Computed properties of W3GeSi2 (P4/mmm)

This crystal was derived from Ru3GeSi2 (P4/mmm; itself made from RuSi by substitution) by replacing Ru by W.

How was it computed?
r2SCAN: meta-GGA DFT (our DFT code), gave the structure
PBEsol: plane-wave DFT (our DFT code), relaxed for itself

Computing times, on virtual CPUs of a shared AMD EPYC server
Method | k-points | One run
r2SCAN (our DFT code) | 14×14×5 | 46 s on 1 CPU
r2SCAN (VASP) | 14×14×5 | not given
PBEsol (our DFT code) | 14×14×5 | 29 s on 1 CPU
LAK (VASP) | 14×14×5 | not given
TM (VASP) | 14×14×5 | not given
HSE06 (our DFT code) | 11×11×4 | 32 s on 4 CPUs
One run is the wall time to compute the 6-atom cell from scratch, at fixed geometry with those k-points, plus any analysis of its bands, orbitals and charges, which differs between methods.

A machine-learned potential finds that this structure, once disturbed, distorts and gains at least 11 meV per atom. The plasma energy is the unscreened one, from the bands' slopes on the Fermi surface, which was sampled on a fine grid of its own, and not on the k-mesh. It is not the plasmon's energy, which is shifted by transitions between bands. Among metals that have been measured, Drude fits to optical data mostly come within 10% of such values for simple and noble metals. They are up to about 40% lower for transition metals and their compounds, and lower still for strongly correlated ones. The mean over directions is a root mean square. Spin-orbit coupling can matter with W: in tests on metals with 5d elements, it lowered the plasma energy by 5% typically and 17% at most. The product ρλ of resistivity and mean free path follows from the Fermi surface alone, which was sampled on a fine grid of its own, and not on the k-mesh. It assumes one mean free path λ for all electrons, and gives neither ρ nor λ by itself. The smaller it is, the less resistivity a thin film's or wire's surfaces add. As a guide to real films it is rough: among metals that have been measured, fits to resistivity against thickness match it for some, and are larger for most, at times tenfold. The mean over directions is a harmonic one, and can be far from the value in any one direction: here the values in the basal plane and along c differ by a factor of up to 1.7. Spin-orbit coupling can matter with W: in tests on W and Pt, it raised ρλ by 10 to 25%.

Where are the atoms?
The crystal is tetragonal, P4/mmm (No. 123), with a = 3.066 Å, c = 9.177 Å. Its sites are Si 2h (1/2, 1/2, 0.338); Ge 1c (1/2, 1/2, 0); W 2g (0, 0, 0.177), 1b (0, 0, 1/2).

What does the calculation predict?
Property | r2SCAN | PBEsol
Formation energy (eV/atom) | 0.310 | 0.142
Volume per atom (Å³) | 14.38 | 14.27
Drude plasma energy (mean over directions), in eV | 6.76 | 6.77
Resistivity times mean free path, ρλ (mean over directions), in 10⁻¹⁶ Ω m² | 6.11 | 5.94

It has no band gap in r2SCAN, and the states at the Fermi level are mainly W d. It has none in HSE06 either.

What is known of its stability?
At 0 K, PBEsol finds no imaginary vibration at the zone centre, though the machine-learned potential PET-MAD-S 1.6 finds it unstable, with imaginary vibration in a supercell of 24 atoms (down to 49i cm⁻¹). In r2SCAN it is unstable against its elements.